Relaxed structures: Li2HfWO6

A uniaxial stress strained Li2HfWO6 along [0001]. Positive strain is tensile. The atoms and the rest of the lattice relaxed, so that the only stress is the imposed one.

Li2HfWO6 (R3), +1.2% uniaxial strain along [0001], relaxed in PBE (VASP):
{"group": "R3", "cell": {"a": 5.189, "c": 14.109}, "sites": [["Hf", "3a", 0, 0, 0.0002], ["Li", "3a", 0, 0, 0.2207], ["Li", "3a", 0, 0, 0.7145], ["O", "9b", 0.024, 0.3847, 0.2612], ["O", "9b", 0.0474, 0.7089, 0.1003], ["W", "3a", 0, 0, 0.5037]]}

Li2HfWO6 (R3), +2.4% uniaxial strain along [0001], relaxed in PBE (VASP):
{"group": "R3", "cell": {"a": 5.172, "c": 14.276}, "sites": [["Hf", "3a", 0, 0, 0.0002], ["Li", "3a", 0, 0, 0.2191], ["Li", "3a", 0, 0, 0.7143], ["O", "9b", 0.0233, 0.3845, 0.2611], ["O", "9b", 0.0473, 0.7091, 0.1009], ["W", "3a", 0, 0, 0.5039]]}

Li2HfWO6 (R3), +3.6% uniaxial strain along [0001], relaxed in PBE (VASP):
{"group": "R3", "cell": {"a": 5.155, "c": 14.443}, "sites": [["Hf", "3a", 0, 0, 0], ["Li", "3a", 0, 0, 0.2857], ["Li", "3a", 0, 0, 0.7822], ["O", "9b", 0.0046, 0.6241, 0.2319], ["O", "9b", 0.051, 0.356, 0.0723], ["W", "3a", 0, 0, 0.496]]}

Li2HfWO6 (R3), +3.6% uniaxial strain along [0001], other dimensions held, relaxed in PBE (VASP):
{"group": "R3", "cell": {"a": 5.207, "c": 14.443}, "sites": [["Hf", "3a", 0, 0, 0.9995], ["Li", "3a", 0, 0, 0.2188], ["Li", "3a", 0, 0, 0.7135], ["O", "9b", 0.0224, 0.3887, 0.2612], ["O", "9b", 0.0524, 0.7137, 0.1015], ["W", "3a", 0, 0, 0.5037]]}
